Relaxed structures: VSn3Se8

In VSn3Se8, every V atom was replaced by Ge, Zr or Hf. Each began in the structure of VSn3Se8, and the atoms and the lattice relaxed within its symmetry.

VSn3Se8 (P-3m1), spin-polarized, relaxed in LDA (SIESTA):
{"group": "P-3m1", "cell": {"a": 7.619, "c": 5.578}, "sites": [["Se", "2d", "1/3", "2/3", 0.7105], ["Se", "6i", 0.1527, 0.3053, 0.2671], ["Sn", "3e", 0, 0.5, 0], ["V", "1a", 0, 0, 0]]}

Sn3GeSe8 (P-3m1), relaxed in r2SCAN+D3(BJ) (VASP):
{"group": "P-3m1", "cell": {"a": 7.545, "c": 6.188}, "sites": [["Ge", "1a", 0, 0, 0], ["Se", "2d", "1/3", "2/3", 0.2575], ["Se", "6i", 0.1601, 0.3201, 0.7514], ["Sn", "3e", 0, 0.5, 0]]}

Sn3GeSe8 (P-3m1), relaxed in rev-vdW-DF2 (VASP):
{"group": "P-3m1", "cell": {"a": 7.626, "c": 6.054}, "sites": [["Ge", "1a", 0, 0, 0], ["Se", "2d", "1/3", "2/3", 0.7316], ["Se", "6i", 0.1603, 0.3206, 0.2584], ["Sn", "3e", 0, 0.5, 0]]}

Sn3GeSe8 (P-3m1), relaxed in LDA (SIESTA):
{"group": "P-3m1", "cell": {"a": 7.587, "c": 5.809}, "sites": [["Ge", "1a", 0, 0, 0], ["Se", "2d", "1/3", "2/3", 0.2786], ["Se", "6i", 0.1608, 0.3216, 0.7322], ["Sn", "3e", 0, 0.5, 0]]}

ZrSn3Se8 (P-3m1), relaxed in r2SCAN+D3(BJ) (VASP):
{"group": "P-3m1", "cell": {"a": 7.647, "c": 6.211}, "sites": [["Se", "2d", "1/3", "2/3", 0.2503], ["Se", "6i", 0.166, 0.3319, 0.7443], ["Sn", "3e", 0, 0.5, 0], ["Zr", "1a", 0, 0, 0]]}

ZrSn3Se8 (P-3m1), relaxed in rev-vdW-DF2 (VASP):
{"group": "P-3m1", "cell": {"a": 7.708, "c": 6.077}, "sites": [["Se", "2d", "1/3", "2/3", 0.261], ["Se", "6i", 0.1641, 0.3282, 0.7347], ["Sn", "3e", 0, 0.5, 0], ["Zr", "1a", 0, 0, 0]]}

ZrSn3Se8 (P-3m1), relaxed in LDA (SIESTA):
{"group": "P-3m1", "cell": {"a": 7.644, "c": 5.863}, "sites": [["Se", "2d", "1/3", "2/3", 0.2692], ["Se", "6i", 0.1635, 0.327, 0.7273], ["Sn", "3e", 0, 0.5, 0], ["Zr", "1a", 0, 0, 0]]}

HfSn3Se8 (P-3m1), relaxed in r2SCAN+D3(BJ) (VASP):
{"group": "P-3m1", "cell": {"a": 7.626, "c": 6.228}, "sites": [["Hf", "1a", 0, 0, 0], ["Se", "2d", "1/3", "2/3", 0.7498], ["Se", "6i", 0.1645, 0.329, 0.2536], ["Sn", "3e", 0, 0.5, 0]]}

HfSn3Se8 (P-3m1), relaxed in rev-vdW-DF2 (VASP):
{"group": "P-3m1", "cell": {"a": 7.688, "c": 6.107}, "sites": [["Hf", "1a", 0, 0, 0], ["Se", "2d", "1/3", "2/3", 0.2601], ["Se", "6i", 0.163, 0.326, 0.7373], ["Sn", "3e", 0, 0.5, 0]]}

HfSn3Se8 (P-3m1), relaxed in LDA (SIESTA):
{"group": "P-3m1", "cell": {"a": 7.622, "c": 5.883}, "sites": [["Hf", "1a", 0, 0, 0], ["Se", "2d", "1/3", "2/3", 0.2688], ["Se", "6i", 0.1622, 0.3244, 0.7298], ["Sn", "3e", 0, 0.5, 0]]}

HfSn3Se8 (P-3m1), held on the lattice of VSn3Se8, relaxed in r2SCAN+D3(BJ) (VASP):
{"group": "P-3m1", "cell": {"a": 7.609, "c": 5.88}, "sites": [["Hf", "1a", 0, 0, 0], ["Se", "2d", "1/3", "2/3", 0.7373], ["Se", "6i", 0.1644, 0.3289, 0.2666], ["Sn", "3e", 0, 0.5, 0]]}

HfSn3Se8 (P-3m1), held on the lattice of VSn3Se8, relaxed in rev-vdW-DF2 (VASP):
{"group": "P-3m1", "cell": {"a": 7.681, "c": 5.746}, "sites": [["Hf", "1a", 0, 0, 0], ["Se", "2d", "1/3", "2/3", 0.2738], ["Se", "6i", 0.1628, 0.3256, 0.724], ["Sn", "3e", 0, 0.5, 0]]}

HfSn3Se8 (P-3m1), held on the lattice of VSn3Se8, relaxed in LDA (SIESTA):
{"group": "P-3m1", "cell": {"a": 7.619, "c": 5.578}, "sites": [["Hf", "1a", 0, 0, 0], ["Se", "2d", "1/3", "2/3", 0.7194], ["Se", "6i", 0.162, 0.324, 0.2811], ["Sn", "3e", 0, 0.5, 0]]}
